Relaxed structures: NdOCl

In NdOCl, every Nd atom was replaced by La, Sm or Bi. Each began in the structure of NdOCl, and the atoms and the lattice relaxed within its symmetry.

SmOCl (P4/nmm), spin-polarized, relaxed in PBEsol (VASP):
{"group": "P4/nmm", "origin": 2, "cell": {"a": 3.921, "c": 6.704}, "sites": [["Cl", "2c", 0.25, 0.25, 0.3701], ["O", "2a", 0.25, 0.75, 0], ["Sm", "2c", 0.25, 0.25, 0.825]]}
